Relaxed structures: TiSn2Se6

One point defect at a time was put into TiSn2Se6: Ti-on-Sn antisite; Li interstitial. The perfect cell has 36 atoms. Its lattice was held, and the atoms relaxed.

A neutral Ti-on-Sn antisite in TiSn2Se6 (R-3), 36-atom cell, relaxed in PBE+D3(BJ) (VASP):
{"group": "R3", "cell": {"a": 13.173, "c": 17.236}, "sites": [["Se", "9b", 0.0025, 0.8422, 0.0906], ["Se", "9b", 0.0029, 0.1581, 0.9122], ["Se", "9b", 0.0107, 0.6755, 0.2443], ["Se", "9b", 0.0114, 0.334, 0.4215], ["Se", "9b", 0.013, 0.1794, 0.2449], ["Se", "9b", 0.0141, 0.8349, 0.4206], ["Se", "9b", 0.1616, 0.1541, 0.7545], ["Se", "9b", 0.1627, 0.0072, 0.5779], ["Sn", "3a", 0, 0, 0.332], ["Sn", "9b", 0.1676, 0.3357, 0.6669], ["Sn", "9b", 0.1685, 0.8308, 0], ["Ti", "3a", 0, 0, 0.0028], ["Ti", "3a", 0, 0, 0.6657], ["Ti", "9b", 0.1754, 0.8232, 0.333]]}

A neutral Li interstitial in TiSn2Se6 (R-3), 36-atom cell, relaxed in PBE+D3(BJ) (VASP):
{"group": "R-3", "cell": {"a": 13.173, "c": 17.236}, "sites": [["Li", "3a", 0, 0, 0], ["Se", "18f", 0.001, 0.3442, 0.5886], ["Se", "18f", 0.0028, 0.8443, 0.5895], ["Se", "18f", 0.0091, 0.8366, 0.9178], ["Se", "18f", 0.0097, 0.1814, 0.7393], ["Sn", "6c", 0, 0, 0.1828], ["Sn", "18f", 0.001, 0.499, 0.1646], ["Ti", "3b", 0, 0, 0.5], ["Ti", "9d", 0, 0.5, 0.5]]}
